Relaxed structures: TiC

One point defect at a time was put into strained TiC: C vacancy; Ti vacancy; C interstitial. The perfect cell has 32 atoms. Its lattice was held, and the atoms relaxed.

TiC (R-3m), under +3% of biaxial strain in the (111) plane, relaxed in PBEsol:
{"group": "R-3m", "cell": {"a": 3.128, "c": 7.298}, "sites": [["C", "3b", 0, 0, 0.5], ["Ti", "3a", 0, 0, 0]]}

A neutral C vacancy in TiC (R-3m), under +3% of biaxial strain in the (111) plane, 32-atom cell, relaxed in PBEsol:
{"group": "R-3m", "cell": {"a": 12.511, "c": 7.298}, "sites": [["C", "9d", 0, 0.5, 0.5], ["C", "18g", 0, 0.2495, 0.5], ["C", "18h", 0.0827, 0.1655, 0.1695], ["Ti", "3a", 0, 0, 0], ["Ti", "9e", 0, 0.5, 0], ["Ti", "18f", 0, 0.2503, 0], ["Ti", "18h", 0.0872, 0.1744, 0.6729]]}

A neutral Ti vacancy in TiC (R-3m), under +3% of biaxial strain in the (111) plane, 32-atom cell, relaxed in PBEsol:
{"group": "R-3m", "cell": {"a": 12.511, "c": 7.298}, "sites": [["C", "3b", 0, 0, 0.5], ["C", "9d", 0, 0.5, 0.5], ["C", "18g", 0, 0.2495, 0.5], ["C", "18h", 0.0864, 0.1728, 0.1705], ["Ti", "9e", 0, 0.5, 0], ["Ti", "18f", 0, 0.2498, 0], ["Ti", "18h", 0.0823, 0.1647, 0.6707]]}

A neutral C interstitial in TiC (R-3m), under +3% of biaxial strain in the (111) plane, 32-atom cell, relaxed in PBEsol:
33
Lattice="0 0 -7.2981 0 -7.2234 -2.4327 -6.2557 -3.6117 2.4327" pbc="T T T"
Ti 0 -7.111 -9.53
C -3.088 -8.991 -8.467
C -1.572 -6.303 -8.408
C 0 -3.68 -8.424
Ti -3.152 -5.402 -7.259
Ti -4.656 -8.157 -7.233
Ti -1.575 -8.129 -7.221
Ti 0 -5.386 -7.197
Ti -1.536 -2.699 -7.241
C -4.683 -9.915 -5.976
C -3.135 -7.187 -6.015
C -1.599 -4.478 -6.038
C 0 -1.771 -6.005
Ti 0 -3.645 -4.858
Ti -3.103 -9.014 -4.826
Ti -4.72 -6.311 -4.808
Ti -1.658 -6.179 -4.818
Ti -3.155 -3.567 -4.81
C -4.657 -8.089 -3.606
C -3.168 -5.379 -3.602
C 0 -5.311 -3.553
C -1.612 -2.754 -3.631
C 0 -0.061 -3.393
Ti 0 -2.203 -2.508
Ti -4.598 -9.791 -2.385
Ti -3.1 -7.179 -2.377
Ti -4.68 -4.517 -2.356
Ti -1.6 -4.545 -2.367
C 0 -0.352 -1.898
C -1.34 -0.852 -1.267
C -4.644 -6.366 -1.199
C -3.121 -3.576 -1.149
C -4.916 -4.464 1.166
